Relaxed structures: In2Te5

A uniaxial stress strained In2Te5 along [001]. Positive strain is tensile. The atoms and the rest of the lattice relaxed, so that the only stress is the imposed one.

In2Te5 (I4/m), +0.75% uniaxial strain along [001], relaxed in PBEsol (VASP):
{"group": "I4/m", "cell": {"a": 7.975, "c": 7.347}, "sites": [["In", "4d", 0, 0.5, 0.25], ["Te", "2a", 0, 0, 0], ["Te", "8h", 0.18, 0.2983, 0.5]]}

In2Te5 (I4/m), +1.5% uniaxial strain along [001], relaxed in PBEsol (VASP):
{"group": "I4/m", "cell": {"a": 7.965, "c": 7.402}, "sites": [["In", "4d", 0, 0.5, 0.25], ["Te", "2a", 0, 0, 0], ["Te", "8h", 0.1793, 0.2986, 0.5]]}

In2Te5 (I4/m), +2.25% uniaxial strain along [001], relaxed in PBEsol (VASP):
{"group": "I4/m", "cell": {"a": 7.956, "c": 7.456}, "sites": [["In", "4d", 0, 0.5, 0.25], ["Te", "2a", 0, 0, 0], ["Te", "8h", 0.1787, 0.2989, 0.5]]}

In2Te5 (I4/m), +2.25% uniaxial strain along [001], other dimensions held, relaxed in PBEsol (VASP):
{"group": "I4/m", "cell": {"a": 7.985, "c": 7.456}, "sites": [["In", "4d", 0, 0.5, 0.25], ["Te", "2a", 0, 0, 0], ["Te", "8h", 0.1791, 0.3004, 0.5]]}
